Relaxed structures from a DFT study of interstitial Fe in AlF3 (R-3c)

They can include metastable forms and reference structures, such as a clean host or a free molecule. Learned potentials proposed many of the starting structures, and made any amorphous part.

A periodic cell (Al16F48Fe, charge +2, atomic moments summing to 3.9 μB), relaxed in r2SCAN:
65
Lattice="-4.884 -8.4593 0 -9.768 0 0 -4.884 -2.8198 -8.323" pbc="T T T"
Al -19.514 -11.26 -8.316
Al -14.681 -11.271 -8.319
Al -17.09 -7.079 -8.318
Al -12.209 -7.045 -8.301
F -14.206 -9.887 -7.272
F -9.315 -9.865 -7.296
F -16.099 -8.152 -7.296
F -11.195 -8.135 -7.322
F -13.656 -7.393 -7.322
F -8.764 -7.358 -7.28
F -6.869 -5.661 -7.27
F -11.782 -5.625 -7.317
F -13.671 -3.905 -7.27
F -8.791 -3.912 -7.27
F -11.221 -3.134 -7.297
F -6.326 -3.117 -7.277
Al -7.323 -4.233 -6.363
Al -14.673 -8.463 -6.274
Al -9.756 -8.474 -6.275
Al -12.205 -4.211 -6.272
F -15.651 -9.524 -5.204
F -10.789 -9.54 -5.22
F -13.229 -8.754 -5.225
F -8.345 -8.793 -5.207
F -10.225 -7.081 -5.226
F -15.077 -7.025 -5.232
F -13.175 -5.316 -5.221
F -10.755 -4.571 -5.231
F -12.63 -2.831 -5.205
F -8.299 -5.259 -5.119
F -5.939 -4.543 -5.125
F -7.71 -2.875 -5.112
Al -17.095 -9.87 -4.196
Al -12.222 -9.736 -4.189
Al -14.539 -5.691 -4.192
Al -9.878 -5.713 -4.197
Fe -7.353 -4.235 -3.387
F -6.905 -8.462 -3.134
F -11.749 -8.438 -3.107
F -13.644 -6.754 -3.112
F -8.746 -6.666 -3.129
F -11.247 -5.961 -3.122
F -6.313 -5.975 -3.126
F -9.354 -4.242 -3.116
F -4.495 -4.241 -3.13
F -11.202 -2.482 -3.131
F -6.323 -2.501 -3.148
F -8.738 -1.776 -3.137
F -3.874 -1.75 -3.132
Al -7.34 -7.142 -2.041
Al -12.212 -7.049 -2.039
Al -9.836 -2.757 -2.037
Al -4.799 -2.796 -2.043
F -7.726 -5.6 -1.144
F -5.921 -3.878 -1.109
F -8.324 -3.183 -1.117
F -5.316 -1.406 -1.053
F -13.199 -8.153 -1.036
F -8.345 -8.156 -1.023
F -10.759 -7.356 -1.042
F -5.885 -7.38 -1.045
F -12.669 -5.639 -1.042
F -10.772 -3.9 -1.04
F -3.413 -3.143 -1.021
F -10.22 -1.383 -1.017

A periodic cell (Al16F48Fe, charge +4, atomic moments summing to 3.9 μB), relaxed in r2SCAN:
65
Lattice="-4.884 -8.4593 0 -9.768 0 0 -4.884 -2.8198 -8.323" pbc="T T T"
Al -17.022 -7.181 -8.272
Al -12.212 -7.054 -8.272
Al -9.9 -2.815 -8.263
Al -9.679 -11.161 -8.245
Al -7.313 -4.219 -8.239
F -6.768 -5.659 -7.4
F -8.829 -4.003 -7.396
F -6.357 -3.042 -7.374
F -14.185 -9.924 -7.255
F -16.085 -8.234 -7.272
F -11.185 -8.131 -7.268
F -13.678 -7.391 -7.303
F -8.731 -7.318 -7.27
F -11.794 -5.634 -7.26
F -11.277 -3.146 -7.259
F -9.258 -9.812 -7.245
F -13.716 -3.911 -7.242
Al -14.661 -8.454 -6.243
Al -9.758 -8.449 -6.228
Al -12.221 -4.242 -6.217
F -10.821 -9.552 -5.151
F -15.625 -9.522 -5.17
F -8.347 -8.775 -5.168
F -13.234 -8.612 -5.181
F -10.228 -7.08 -5.176
F -15.115 -6.987 -5.195
F -10.713 -4.587 -5.16
F -12.626 -2.846 -5.173
F -8.231 -5.385 -5.131
F -13.158 -5.336 -5.147
F -5.812 -4.468 -5.101
F -7.954 -2.691 -5.137
Al -17.087 -9.871 -4.191
Al -12.3 -9.636 -4.171
Fe -7.341 -4.163 -4.23
Al -9.923 -5.766 -4.103
Al -14.494 -5.733 -4.101
F -6.41 -5.795 -3.175
F -9.044 -4.223 -3.222
F -6.516 -2.812 -3.232
F -6.911 -8.44 -3.116
F -11.159 -2.503 -3.126
F -3.912 -1.801 -3.139
F -11.698 -8.459 -3.038
F -13.664 -6.832 -3.041
F -8.802 -6.714 -3.034
F -11.278 -5.925 -3.043
F -4.407 -4.287 -3.007
F -8.764 -1.653 -3.023
Al -7.298 -7.068 -2.055
Al -12.211 -7.068 -1.991
Al -9.789 -2.776 -2.032
Al -4.804 -2.836 -2.014
F -5.799 -7.363 -1.107
F -10.764 -3.986 -1.126
F -5.366 -1.375 -1.133
F -13.169 -8.212 -0.992
F -10.722 -7.33 -1.018
F -7.72 -5.68 -1.022
F -12.717 -5.636 -1.021
F -5.858 -3.847 -1.01
F -8.367 -3.144 -1.034
F -8.128 -8.415 -0.944
F -3.272 -2.849 -0.947
F -10.542 -1.432 -0.938

A periodic cell (Al16F48Fe, atomic moments summing to 2.2 μB), relaxed in r2SCAN:
65
Lattice="-4.884 -8.4593 0 -9.768 0 0 -4.884 -2.8198 -8.323" pbc="T T T"
Al -12.231 -7.039 -8.298
Al -9.771 -2.825 -8.308
F -14.217 -9.856 -7.278
F -9.338 -9.839 -7.337
F -16.071 -8.099 -7.292
F -11.197 -8.121 -7.318
F -8.756 -7.372 -7.295
F -11.75 -5.613 -7.327
F -6.866 -5.622 -7.324
F -8.752 -3.892 -7.296
F -13.598 -3.833 -7.309
F -13.639 -7.327 -7.215
F -11.163 -3.14 -7.24
F -6.286 -3.142 -7.235
Al -9.775 -8.47 -6.281
Al -7.323 -4.227 -6.288
Al -14.652 -8.45 -6.24
Al -12.158 -4.222 -6.244
F -8.343 -8.818 -5.255
F -10.269 -7.083 -5.278
F -13.204 -5.306 -5.29
F -8.391 -5.332 -5.345
F -10.779 -9.553 -5.234
F -15.667 -9.529 -5.224
F -13.217 -8.795 -5.199
F -15.07 -7.047 -5.179
F -10.774 -4.654 -5.17
F -12.609 -2.834 -5.181
F -7.756 -2.83 -5.194
F -5.935 -4.607 -5.146
Al -12.202 -9.844 -4.169
Al -7.338 -9.846 -4.18
Al -14.522 -5.643 -4.19
Al -9.732 -5.846 -4.114
Fe -7.563 -4.861 -3.254
F -6.895 -8.42 -3.178
F -13.494 -6.716 -3.214
F -4.369 -4.176 -3.181
F -9.398 -4.075 -3.183
F -6.305 -2.493 -3.151
F -11.736 -8.466 -3.114
F -9.166 -7.332 -3.102
F -11.173 -5.933 -3.057
F -11.219 -2.41 -3.1
F -8.737 -1.693 -3.085
F -3.873 -1.714 -3.114
F -5.978 -5.972 -2.959
Al -12.175 -7.053 -2.07
Al -7.532 -7.088 -2.144
Al -4.866 -2.807 -2.092
Al -9.806 -2.74 -2.057
F -13.261 -8.101 -1.093
F -10.796 -3.884 -1.077
F -5.943 -3.909 -1.111
F -8.339 -8.197 -0.994
F -10.804 -7.393 -0.978
F -6.01 -7.417 -1.034
F -12.648 -5.642 -1.038
F -3.469 -3.158 -1.034
F -8.375 -3.144 -1.018
F -10.231 -1.39 -1.003
F -5.337 -1.425 -1.03
F -7.867 -5.671 -0.9
Al -4.909 -8.416 -0.025
Al -12.209 -4.23 -0.012

A periodic cell (Al16F48Fe, atomic moments summing to 3.6 μB), relaxed in r2SCAN:
65
Lattice="-4.884 -8.4593 0 -9.768 0 0 -4.884 -2.8198 -8.323" pbc="T T T"
Al -7.34 -7.03 -8.285
Al -9.759 -2.814 -8.297
Al -4.881 -2.834 -8.281
F -9.334 -9.889 -7.252
F -14.233 -9.826 -7.296
F -16.103 -8.109 -7.258
F -11.213 -8.147 -7.319
F -13.653 -7.358 -7.308
F -8.797 -7.405 -7.292
F -11.751 -5.636 -7.32
F -6.904 -5.623 -7.266
F -13.615 -3.925 -7.289
F -8.764 -3.895 -7.283
F -6.318 -3.161 -7.273
F -11.2 -3.141 -7.28
Al -12.184 -4.236 -6.254
Al -9.791 -8.474 -6.245
Al -14.654 -8.429 -6.244
Al -7.336 -4.208 -6.186
F -8.539 -5.615 -5.412
F -5.536 -4.574 -5.358
F -7.901 -2.483 -5.424
F -15.646 -9.518 -5.194
F -10.775 -9.539 -5.194
F -8.345 -8.776 -5.198
F -13.22 -8.604 -5.162
F -10.366 -7.141 -5.177
F -15.087 -7.032 -5.198
F -13.044 -5.4 -5.182
F -10.76 -4.547 -5.208
F -12.634 -2.829 -5.208
Al -17.098 -9.865 -4.184
Al -12.254 -9.772 -4.196
Al -14.512 -5.657 -4.194
Al -9.853 -5.728 -4.208
Fe -7.379 -4.35 -3.708
F -11.782 -8.459 -3.075
F -6.897 -8.471 -3.117
F -13.611 -6.739 -3.099
F -8.74 -6.706 -3.122
F -6.188 -6.052 -3.058
F -11.226 -6.001 -3.106
F -9.494 -4.266 -3.075
F -4.401 -4.23 -3.107
F -11.23 -2.467 -3.111
F -6.307 -2.416 -3.127
F -8.788 -1.727 -3.121
F -3.871 -1.73 -3.126
Al -7.312 -7.1 -2.05
Al -9.815 -2.79 -2.06
Al -4.854 -2.798 -2.077
Al -12.206 -7.054 -2.029
F -7.74 -5.646 -1.061
F -5.901 -3.885 -1.079
F -8.342 -3.165 -1.073
F -13.22 -8.122 -1.006
F -8.332 -8.138 -1.028
F -10.763 -7.38 -1.02
F -5.893 -7.404 -1.001
F -12.627 -5.626 -1.019
F -10.791 -3.86 -0.998
F -3.455 -3.14 -1.017
F -10.201 -1.396 -1.025
F -5.305 -1.399 -1.037
Al -7.326 -4.227 -0.009

A periodic cell (Al16F48Fe, charge -2, atomic moments summing to 2.2 μB), relaxed in r2SCAN:
65
Lattice="-4.884 -8.4593 0 -9.768 0 0 -4.884 -2.8198 -8.323" pbc="T T T"
Al -9.806 -2.912 -8.304
F -12.366 -9.287 -8.214
F -12.04 -5.629 -7.541
F -9.474 -9.738 -7.362
F -13.773 -7.409 -7.371
F -11.302 -3.183 -7.411
F -16.121 -8.121 -7.319
F -8.703 -7.324 -7.327
F -6.856 -5.613 -7.332
F -13.711 -3.757 -7.253
F -6.373 -3.142 -7.342
F -14.413 -9.989 -7.189
F -8.82 -3.969 -7.207
F -11.115 -7.756 -7.073
Al -14.685 -8.475 -6.279
Al -12.189 -4.294 -6.349
Al -9.73 -8.342 -6.227
Al -7.317 -4.236 -6.249
F -10.794 -4.629 -5.417
F -13.181 -8.764 -5.318
F -8.279 -8.805 -5.328
F -15.037 -7.032 -5.276
F -13.182 -5.34 -5.304
F -5.795 -4.498 -5.309
F -15.659 -9.472 -5.158
F -10.752 -9.457 -5.201
F -8.183 -5.334 -5.154
F -12.58 -2.802 -5.228
F -7.711 -2.789 -5.228
F -9.998 -6.971 -5.14
Al -14.551 -5.607 -4.259
Al -12.218 -9.812 -4.214
Al -7.368 -9.805 -4.173
Al -9.411 -5.969 -3.737
F -9.504 -3.918 -3.423
F -6.118 -5.887 -3.263
F -8.858 -1.547 -3.267
F -13.524 -6.671 -3.2
F -4.341 -4.162 -3.232
F -6.357 -2.488 -3.164
F -3.951 -1.728 -3.198
F -11.791 -8.451 -3.132
F -6.969 -8.394 -3.148
F -11.116 -5.944 -3.071
F -11.335 -2.368 -3.057
F -9.214 -7.606 -3.027
Fe -7.795 -4.755 -2.428
Al -9.833 -2.679 -2.183
Al -12.159 -7.026 -2.093
Al -4.871 -2.832 -2.128
Al -7.567 -7.031 -1.84
F -8.317 -2.956 -1.365
F -5.826 -7.45 -1.233
F -12.611 -5.598 -1.08
F -5.761 -3.966 -1.109
F -10.761 -3.834 -1.105
F -3.402 -3.101 -1.097
F -5.36 -1.471 -1.064
F -13.2 -8.058 -1.036
F -10.774 -7.407 -1.011
F -10.202 -1.373 -1.035
F -8.327 -8.414 -0.938
Al -7.394 -4.635 -0.069
Al -12.176 -4.185 -0.056
Al -4.924 -8.385 -0.036

A periodic cell (Al16F48Fe, charge -2, atomic moments summing to 3.5 μB), relaxed in r2SCAN:
65
Lattice="-4.884 -8.4593 0 -9.768 0 0 -4.884 -2.8198 -8.323" pbc="T T T"
F -9.357 -9.788 -7.368
F -13.572 -3.729 -7.373
F -16.039 -8.11 -7.335
F -11.2 -8.098 -7.321
F -13.633 -7.413 -7.346
F -8.71 -7.335 -7.333
F -11.774 -5.642 -7.349
F -6.819 -5.602 -7.319
F -11.079 -3.21 -7.282
F -8.75 -3.913 -7.235
F -6.308 -3.101 -7.202
F -14.254 -10.024 -6.946
Al -14.603 -8.428 -6.255
Al -9.773 -8.413 -6.312
Al -12.074 -4.225 -6.285
Al -7.33 -4.226 -6.235
F -13.211 -5.232 -5.373
F -8.307 -8.796 -5.335
F -10.172 -7.054 -5.255
F -15.013 -6.97 -5.277
F -8.285 -5.388 -5.304
F -12.536 -2.778 -5.263
F -10.758 -9.519 -5.231
F -15.638 -9.403 -5.156
F -13.144 -8.701 -5.211
F -10.775 -4.66 -5.166
F -5.859 -4.499 -5.226
F -7.734 -2.809 -5.15
Al -14.514 -5.542 -4.258
Al -12.195 -9.819 -4.166
Al -7.321 -9.811 -4.221
Al -9.484 -6.028 -3.917
F -13.425 -6.604 -3.317
F -3.886 -1.734 -3.253
F -6.894 -8.392 -3.217
F -4.299 -4.107 -3.218
F -9.307 -3.852 -3.218
F -11.77 -8.444 -3.115
F -9.306 -7.775 -3.083
F -5.964 -5.854 -3.125
F -6.317 -2.48 -3.121
F -11.244 -2.367 -3.106
F -8.793 -1.514 -3.142
F -11.047 -5.982 -2.987
Fe -7.684 -5.017 -2.486
Al -12.209 -7.019 -2.095
Al -4.792 -2.741 -2.102
Al -9.788 -2.622 -2.08
Al -7.79 -7.345 -2.033
F -13.47 -7.98 -1.233
F -12.63 -5.56 -1.094
F -10.714 -3.831 -1.077
F -3.315 -3.057 -1.101
F -5.337 -1.365 -1.093
F -3.236 -0.375 -1.061
F -6.157 -7.361 -0.972
F -5.623 -3.794 -0.972
F -8.377 -2.748 -1
F -10.353 -1.302 -1.032
F -11.078 -7.526 -0.869
F -8.932 -6.795 -0.753
Al -7.32 -4.202 -0.151
Al -9.657 -8.389 -0.036
Al -4.982 -8.364 -0.04
Al -12.15 -4.177 -0.044

A periodic cell (Al16F48Fe, charge -4), relaxed in r2SCAN:
65
Lattice="-4.884 -8.4593 0 -9.768 0 0 -4.884 -2.8198 -8.323" pbc="T T T"
Al -7.341 -6.968 -8.257
Al -9.919 -2.849 -8.289
Al -4.838 -2.816 -8.121
F -9.611 -9.3 -7.822
F -13.697 -4.315 -7.477
F -13.684 -7.388 -7.353
F -6.972 -5.459 -7.353
F -6.524 -3.029 -7.404
F -14.416 -9.787 -7.278
F -11.728 -5.608 -7.294
F -8.804 -7.134 -7.219
F -8.881 -3.815 -7.201
F -11.316 -3.154 -7.176
F -11.334 -7.956 -7.094
F -16.125 -7.814 -7.022
F -4.452 -2.425 -6.399
Al -9.782 -8.402 -6.305
Al -7.412 -4.087 -6.266
Al -14.706 -8.355 -6.142
Al -12.388 -4.413 -5.961
F -8.354 -8.797 -5.353
F -6.025 -4.285 -5.309
F -15.695 -9.484 -5.157
F -10.843 -9.419 -5.185
F -13.248 -8.756 -5.206
F -14.971 -6.872 -5.172
F -8.318 -5.22 -5.194
F -7.879 -2.677 -5.214
F -10.084 -7.04 -5.136
F -12.645 -6.112 -5.06
F -10.702 -4.569 -5.138
Fe -4.282 -3.397 -4.736
Al -12.261 -9.767 -4.119
Al -9.711 -5.623 -4.123
Al -2.693 -1.657 -4.147
Al -14.136 -5.609 -3.957
F -6.954 -8.48 -3.186
F -11.768 -8.436 -3.061
F -13.793 -7.295 -3.086
F -8.593 -6.604 -3.133
F -9.331 -4.178 -3.088
F -6.445 -2.414 -3.114
F -8.809 -1.681 -3.088
F -10.959 -6.099 -2.98
F -6.143 -5.981 -3.03
F -11.202 -2.455 -3.014
F -4.07 -1.226 -2.871
F -13.052 -5.329 -2.525
Al -4.748 -2.907 -2.4
Al -7.221 -7.095 -2.102
Al -12.32 -6.96 -2.017
Al -9.786 -2.772 -2.03
F -5.88 -7.6 -1.112
F -10.83 -7.48 -1.061
F -5.848 -3.908 -1.07
F -8.306 -3.181 -1.097
F -3.406 -3.192 -1.096
F -8.401 -8.019 -0.975
F -7.619 -5.66 -0.989
F -10.749 -3.896 -0.97
F -10.214 -1.419 -0.994
F -13.19 -8.124 -0.86
F -5.347 -1.487 -0.902
F -12.357 -5.808 -0.517
Al -7.281 -4.168 -0.006

A periodic cell (Al16F48Fe, charge -3, atomic moments summing to 1.1 μB), relaxed in r2SCAN:
65
Lattice="-4.884 -8.4593 0 -9.768 0 0 -4.884 -2.8198 -8.323" pbc="T T T"
Al -9.812 -11.201 -8.317
F -12.097 -9.449 -7.642
F -12.057 -5.448 -7.567
F -9.492 -9.688 -7.38
F -16.072 -8.088 -7.359
F -6.814 -5.601 -7.369
F -11.27 -3.075 -7.424
F -13.667 -7.43 -7.332
F -8.64 -7.333 -7.344
F -8.778 -3.909 -7.277
F -6.337 -3.214 -7.342
F -14.404 -9.925 -7.237
F -13.708 -3.662 -7.193
F -11.029 -7.513 -7.128
Al -12.155 -4.247 -6.359
Al -14.662 -8.446 -6.288
Al -9.74 -8.289 -6.262
Al -7.324 -4.243 -6.246
F -8.295 -8.812 -5.36
F -10.774 -4.524 -5.421
F -13.211 -8.739 -5.271
F -15.052 -7 -5.305
F -13.192 -5.289 -5.273
F -5.788 -4.472 -5.282
F -7.694 -2.758 -5.257
F -15.675 -9.434 -5.183
F -10.78 -9.366 -5.221
F -9.919 -6.903 -5.184
F -8.108 -5.346 -5.215
F -12.576 -2.776 -5.24
Al -14.587 -5.594 -4.252
Al -12.219 -9.814 -4.221
Al -7.388 -9.817 -4.203
Al -9.463 -6.352 -3.554
F -9.473 -3.884 -3.388
F -8.871 -1.52 -3.278
F -7.021 -8.365 -3.207
F -9.543 -8.023 -3.159
F -13.59 -6.687 -3.186
F -11.21 -6.029 -3.156
F -6.145 -5.984 -3.231
F -4.376 -4.2 -3.2
F -6.332 -2.451 -3.188
F -3.908 -1.834 -3.214
F -11.914 -8.479 -3.09
F -11.3 -2.295 -3.062
Fe -8.323 -4.953 -2.162
Al -9.795 -2.647 -2.207
Al -12.216 -7.033 -2.094
Al -4.9 -2.846 -2.11
Al -7.379 -6.973 -2.018
F -8.319 -3.063 -1.411
F -5.819 -7.462 -1.221
F -12.607 -5.574 -1.105
F -5.735 -3.963 -1.097
F -10.746 -3.824 -1.138
F -3.382 -3.086 -1.112
F -5.294 -1.415 -1.094
F -8.287 -8.225 -0.981
F -13.226 -8.03 -1.003
F -10.805 -7.368 -1.041
F -10.146 -1.361 -1.028
Al -7.355 -5.067 -0.074
Al -12.149 -4.157 -0.083
Al -4.888 -0.025 -0.033

A periodic cell (Al16F48Fe, charge -3, atomic moments summing to 2.8 μB), relaxed in r2SCAN:
65
Lattice="-4.884 -8.4593 0 -9.768 0 0 -4.884 -2.8198 -8.323" pbc="T T T"
Al -9.837 -2.865 -8.319
Al -12.374 -8.261 -8.211
F -11.874 -5.415 -7.542
F -9.475 -9.728 -7.361
F -6.295 -3.281 -7.358
F -11.315 -3.026 -7.382
F -14.481 -9.884 -7.257
F -12.189 -9.655 -7.261
F -16.116 -8.069 -7.318
F -8.669 -7.318 -7.329
F -6.872 -5.605 -7.349
F -13.692 -3.704 -7.294
F -11.03 -7.652 -7.216
F -13.689 -7.45 -7.243
F -8.833 -3.886 -7.233
Al -12.176 -4.244 -6.375
Al -9.75 -8.302 -6.255
Al -7.333 -4.208 -6.276
Al -14.724 -8.442 -6.231
F -13.226 -5.322 -5.379
F -10.826 -4.503 -5.355
F -8.29 -8.788 -5.341
F -8.27 -5.309 -5.309
F -5.853 -4.504 -5.269
F -12.657 -2.783 -5.252
F -15.685 -9.508 -5.187
F -10.757 -9.371 -5.183
F -13.276 -8.719 -5.186
F -15.117 -7.007 -5.244
F -10.021 -6.931 -5.167
F -7.714 -2.776 -5.235
Al -14.548 -5.564 -4.264
Al -12.222 -9.802 -4.226
Al -7.386 -9.845 -4.22
Al -9.341 -5.872 -3.805
F -9.562 -3.972 -3.395
F -13.478 -6.635 -3.263
F -4.265 -4.102 -3.325
F -8.844 -1.593 -3.264
F -6.938 -8.424 -3.215
F -6.014 -5.893 -3.156
F -6.317 -2.439 -3.222
F -3.93 -1.699 -3.205
F -11.817 -8.457 -3.113
F -9.268 -7.71 -3.07
F -11.08 -5.954 -3.103
F -11.328 -2.367 -3.082
Al -7.717 -7.148 -2.155
Al -4.863 -2.806 -2.164
Al -9.811 -2.711 -2.194
Al -12.149 -6.994 -2.135
Fe -7.689 -4.882 -2.127
F -8.334 -3.057 -1.394
F -5.718 -3.994 -1.327
F -5.948 -7.483 -1.169
F -13.242 -7.986 -1.084
F -12.6 -5.565 -1.113
F -10.765 -3.827 -1.103
F -3.391 -3.064 -1.112
F -10.158 -1.367 -1.089
F -5.339 -1.428 -1.087
F -10.792 -7.385 -1.05
F -8.333 -8.326 -0.92
Al -4.934 -8.374 -0.061
Al -12.182 -4.16 -0.074

A periodic cell (Al16F48Fe, charge -1, atomic moments summing to 2.9 μB), relaxed in r2SCAN:
65
Lattice="-4.884 -8.4593 0 -9.768 0 0 -4.884 -2.8198 -8.323" pbc="T T T"
Al -12.207 -7.025 -8.288
Al -9.787 -2.825 -8.278
F -9.35 -9.83 -7.352
F -6.814 -5.592 -7.389
F -14.226 -9.834 -7.274
F -16.055 -8.076 -7.295
F -11.186 -8.096 -7.281
F -8.726 -7.375 -7.314
F -11.756 -5.59 -7.349
F -8.751 -3.871 -7.276
F -13.594 -3.809 -7.291
F -13.643 -7.287 -7.205
F -11.167 -3.132 -7.216
F -6.302 -3.118 -7.236
Al -9.758 -8.472 -6.291
Al -7.305 -4.237 -6.274
Al -14.645 -8.423 -6.229
Al -12.14 -4.243 -6.214
F -8.3 -5.397 -5.441
F -8.306 -8.841 -5.312
F -10.243 -7.093 -5.307
F -13.21 -5.332 -5.296
F -15.652 -9.537 -5.228
F -10.761 -9.55 -5.213
F -13.198 -8.784 -5.22
F -10.785 -4.693 -5.181
F -5.87 -4.569 -5.203
F -12.605 -2.845 -5.177
F -7.732 -2.823 -5.176
F -15.084 -7.043 -5.149
Al -7.342 -9.862 -4.199
Al -12.208 -9.843 -4.158
Al -14.536 -5.598 -4.173
Al -9.643 -6.075 -3.988
F -9.377 -3.758 -3.361
F -6.903 -8.439 -3.223
F -13.506 -6.708 -3.211
F -4.277 -4.116 -3.205
F -11.761 -8.468 -3.107
F -9.363 -7.785 -3.147
F -11.174 -5.979 -3.054
F -6.333 -2.51 -3.122
F -3.887 -1.728 -3.144
F -8.759 -1.531 -3.054
Fe -7.826 -4.984 -3.006
F -11.276 -2.358 -3.045
F -5.925 -5.761 -2.924
Al -7.775 -7.208 -2.271
Al -12.192 -7.057 -2.068
Al -4.856 -2.805 -2.097
Al -9.803 -2.691 -2.087
F -13.256 -8.098 -1.075
F -6.006 -7.475 -1.085
F -10.767 -3.898 -1.122
F -5.885 -3.875 -1.061
F -8.338 -3.162 -1.082
F -10.824 -7.394 -0.952
F -12.637 -5.629 -1.043
F -3.442 -3.128 -1.04
F -10.215 -1.425 -0.951
F -5.331 -1.416 -1.028
F -8.352 -8.214 -0.947
F -7.784 -5.647 -0.819
Al -4.935 -8.406 -0.036
Al -12.179 -4.208 -0.035

A periodic cell (Al16F48Fe, charge +1, atomic moments summing to 2.9 μB), relaxed in r2SCAN:
65
Lattice="-4.884 -8.4593 0 -9.768 0 0 -4.884 -2.8198 -8.323" pbc="T T T"
Al -17.094 -7.068 -8.32
Al -12.211 -7.048 -8.304
F -14.214 -9.877 -7.281
F -9.325 -9.868 -7.293
F -16.095 -8.142 -7.293
F -11.195 -8.129 -7.301
F -13.653 -7.392 -7.302
F -8.763 -7.371 -7.282
F -6.888 -5.651 -7.286
F -11.785 -5.631 -7.299
F -13.657 -3.9 -7.281
F -8.775 -3.9 -7.286
F -11.213 -3.14 -7.295
F -6.319 -3.138 -7.289
Al -14.665 -8.464 -6.265
Al -9.759 -8.469 -6.264
Al -12.206 -4.216 -6.265
Al -7.325 -4.23 -6.322
F -15.654 -9.529 -5.206
F -10.78 -9.533 -5.22
F -13.226 -8.765 -5.218
F -8.34 -8.793 -5.207
F -10.219 -7.071 -5.22
F -15.074 -7.04 -5.23
F -13.185 -5.312 -5.218
F -8.34 -5.289 -5.193
F -10.77 -4.57 -5.227
F -5.893 -4.57 -5.202
F -12.634 -2.826 -5.207
F -7.735 -2.821 -5.195
Al -17.094 -9.87 -4.184
Al -12.216 -9.783 -4.188
Al -14.575 -5.676 -4.192
Al -9.841 -5.689 -4.189
Fe -7.329 -4.231 -3.361
F -6.906 -8.471 -3.125
F -11.772 -8.435 -3.124
F -13.632 -6.736 -3.126
F -8.756 -6.697 -3.135
F -11.235 -5.975 -3.129
F -6.268 -6.047 -3.125
F -9.432 -4.245 -3.112
F -4.482 -4.233 -3.134
F -11.209 -2.476 -3.125
F -6.287 -2.402 -3.11
F -8.748 -1.766 -3.136
F -3.866 -1.747 -3.127
Al -7.335 -7.106 -2.06
Al -12.211 -7.049 -2.059
Al -9.814 -2.785 -2.055
Al -4.83 -2.799 -2.056
F -7.725 -5.637 -1.067
F -5.902 -3.87 -1.059
F -8.351 -3.171 -1.054
F -13.208 -8.139 -1.042
F -8.342 -8.141 -1.035
F -10.768 -7.369 -1.044
F -5.889 -7.39 -1.04
F -12.655 -5.639 -1.044
F -10.783 -3.894 -1.034
F -3.429 -3.152 -1.031
F -10.207 -1.393 -1.032
F -5.304 -1.403 -1.038
Al -9.783 -8.45 0.001
Al -14.638 -8.449 0.001

A periodic cell (Al16F48Fe, charge +3, atomic moments summing to 4.9 μB), relaxed in r2SCAN:
65
Lattice="-4.884 -8.4593 0 -9.768 0 0 -4.884 -2.8198 -8.323" pbc="T T T"
Al -19.447 -11.172 -8.258
Al -17.042 -7.179 -8.261
Al -12.208 -7.048 -8.277
Al -7.323 -4.229 -8.251
Al -9.901 -2.798 -8.259
F -6.795 -5.659 -7.389
F -8.826 -3.976 -7.39
F -6.353 -3.055 -7.387
F -14.18 -9.909 -7.262
F -9.269 -9.817 -7.253
F -16.071 -8.208 -7.256
F -11.182 -8.133 -7.287
F -13.653 -7.394 -7.277
F -8.75 -7.33 -7.272
F -11.782 -5.618 -7.285
F -13.697 -3.911 -7.26
F -11.277 -3.12 -7.249
Al -14.637 -8.457 -6.218
Al -9.772 -8.449 -6.22
Al -12.211 -4.24 -6.217
F -10.797 -9.556 -5.17
F -15.63 -9.538 -5.181
F -8.34 -8.765 -5.18
F -13.219 -8.667 -5.152
F -10.301 -7.115 -5.157
F -15.087 -7.011 -5.175
F -13.103 -5.366 -5.154
F -10.734 -4.574 -5.177
F -12.653 -2.841 -5.179
F -8.355 -5.499 -5.102
F -5.706 -4.492 -5.103
F -7.901 -2.699 -5.106
Fe -7.322 -4.229 -4.25
Al -17.092 -9.868 -4.197
Al -12.25 -9.697 -4.138
Al -9.893 -5.763 -4.14
Al -14.478 -5.689 -4.137
F -6.404 -5.802 -3.169
F -9.145 -4.235 -3.179
F -6.416 -2.649 -3.178
F -6.895 -8.435 -3.129
F -11.26 -5.92 -3.056
F -11.182 -2.5 -3.13
F -3.897 -1.758 -3.132
F -11.704 -8.443 -3.046
F -13.665 -6.791 -3.047
F -8.82 -6.752 -2.996
F -4.389 -4.264 -2.997
F -8.766 -1.675 -3.005
Al -7.3 -7.066 -2.068
Al -9.794 -2.833 -2.07
Al -4.878 -2.79 -2.069
Al -12.208 -7.05 -2.018
F -5.802 -7.369 -1.113
F -10.799 -3.982 -1.112
F -5.367 -1.343 -1.112
F -13.174 -8.195 -1.01
F -10.733 -7.316 -1.012
F -7.716 -5.681 -1.02
F -12.714 -5.639 -1.014
F -5.873 -3.84 -1.024
F -8.387 -3.164 -1.023
F -8.125 -8.411 -0.948
F -3.304 -2.831 -0.944
F -10.545 -1.449 -0.944
